Monoclinic LaAlSe2 from first principles

LaAlSe2 was built from LaGaSe2 (P21) by replacing Ga by Al.

How was it computed?
r2SCAN: meta-GGA DFT (our DFT code), gave the structure
HSE06: hybrid DFT (our DFT code), relaxed for itself
PBEsol: plane-wave DFT (our DFT code), relaxed for itself
PET-MAD-S 1.6: machine-learned potential, relaxed for itself

Computing times, on virtual CPUs of a shared AMD EPYC server
Method | k-points | One run
r2SCAN (our DFT code) | 7×4×4 | 87 s on 1 CPU
r2SCAN (VASP) | 7×4×4 | not given
PBEsol (our DFT code) | 7×4×4 | 53 s on 1 CPU
r2SCAN+D3(BJ) (VASP) | 7×4×4 | not given
rMS-RPBEl (VASP) | 7×4×4 | not given
HSE06 (our DFT code) | 7×4×4 | 85 s on 4 CPUs
PBE0 (our DFT code) | 4×3×3 | 1.6 min on 1 CPU
PET-MAD-S 1.6 | n/a | under 1 s on 1 CPU
One run is the wall time to compute the 8-atom cell from scratch, at fixed geometry with those k-points, plus any analysis of its bands, orbitals and charges, which differs between methods. Semilocal runs correct the energies, forces and stresses of PBE0 (our DFT code) for a coarse k-mesh, and a single run's time leaves them out.

What does the calculation predict?
Property | r2SCAN | HSE06 | PBEsol | PET-MAD-S 1.6
Band gap (eV) | 0.47 | 0.60 | 0.15 | n/a
Formation energy (eV/atom) | −1.514 | −1.500 | −1.338 | −1.494
Volume per atom (Å³) | 25.20 | 24.82 | 23.81 | 25.41
Bulk modulus (GPa) | n/a | n/a | 54 | 56
Harmonic-mean electron mass (m_e) | 0.524 | n/a | n/a | n/a
Harmonic-mean hole mass (m_e) | 0.39 | n/a | n/a | n/a
Shear modulus (GPa) | n/a | n/a | 38 | 34

In r2SCAN the gap is indirect. PBE0 typically makes a semiconductor's gap 0.5 eV too wide. The hybrid PBE0 in our DFT code disagrees on the band gap, giving 1.22 eV. LDA in the program GPAW has no result, as it didn't converge within the allowed steps.

What is known of its stability?
At 0 K, r2SCAN finds no imaginary vibration at the zone centre.

Where are the atoms?
The crystal is monoclinic (P21). Its primitive cell in POSCAR format:
LaAlSe2
1.0
-4.288 0 0.0358
0 -6.7745 0
2.0584 0 6.9225
Al Se La
2 4 2
Direct
0.3049 0.5525 0.2851
0.6951 0.0525 0.7149
0.2686 0.3132 0.5403
0.7314 0.8132 0.4597
0.4567 0.8181 0.9032
0.5433 0.3181 0.0968
0.0874 0.9972 0.1768
0.9126 0.4972 0.8232